Computed properties of BeZnSi2As4 (I-4)

The starting structure is a calculated one from the Open Quantum Materials Database.

Our DFT code relaxed the cell in r2SCAN, with our DFT code's soft PAW datasets, plane waves to 500 eV, Gaussian smearing of 0.02 eV. A copy was also relaxed with the hybrid HSE06 (our DFT code), PBEsol (our DFT code) and the machine-learned potential PET-MAD-S 1.6.

Computing times, on virtual CPUs of a shared AMD EPYC server
Method | k-points | One run
r2SCAN (our DFT code) | 6×6×6 | 56 s on 1 CPU
PBEsol (our DFT code) | 6×6×6 | 34 s on 1 CPU
r2SCAN+SOC (our DFT code) | 6×6×6 | 2.3 min on 1 CPU
HSE06 (our DFT code) | 3×3×3 | 57 s on 1 CPU
SCAN0 (VASP) | 3×3×3 | not given
PET-MAD-S 1.6 | n/a | under 1 s on 1 CPU
One run is the wall time to compute the 8-atom cell from scratch, at fixed geometry with those k-points, plus any analysis of its bands, orbitals and charges, which differs between methods. Semilocal runs correct the energies, forces and stresses of HSE06 (our DFT code) and SCAN0 (VASP) for a coarse k-mesh, and a single run's time leaves them out.

The HSE06 k-mesh is coarse, which can put its gap about 0.1 eV off.

Tetragonal, I-4 (No. 82), with a = 5.464 Å, c = 10.813 Å
Be 2a (0, 0, 0)
Si 2b (0, 0, 1/2), 2c (0, 1/2, 1/4)
Zn 2d (1/2, 0, 1/4)
As 8g (0.237, 0.248, 0.1198)

Be has 4 As at 2.28 Å; Zn has 4 As at 2.42 Å; Si has 4 As at 2.36 to 2.37 Å.

At 0 K, r2SCAN finds no imaginary vibration at the zone centre.

Property | r2SCAN | HSE06 | PBEsol | PET-MAD-S 1.6
Band gap (eV) | 1.42 | 1.77 | 1.01 | n/a
Formation energy (eV/atom) | −0.282 | −0.285 | −0.180 | −0.285
Volume per atom (Å³) | 20.17 | 20.23 | 19.98 | 20.22
Bulk modulus (GPa) | n/a | n/a | 79 | 74
Harmonic-mean hole mass (m_e) | 0.22 | 0.22 | 0.20 | n/a
Shear modulus (GPa) | n/a | n/a | 51 | 52
Debye temperature from elasticity (K) | n/a | n/a | 410 | 413
Highest TO phonon at Γ (cm⁻¹) | 509 | n/a | 515 | 516

In r2SCAN the gap is nearly direct; the valence edge is mainly As p. SCAN0 typically makes a semiconductor's gap 0.7 eV too wide. The hybrid SCAN0 in the program VASP disagrees on the band gap, giving 2.53 eV.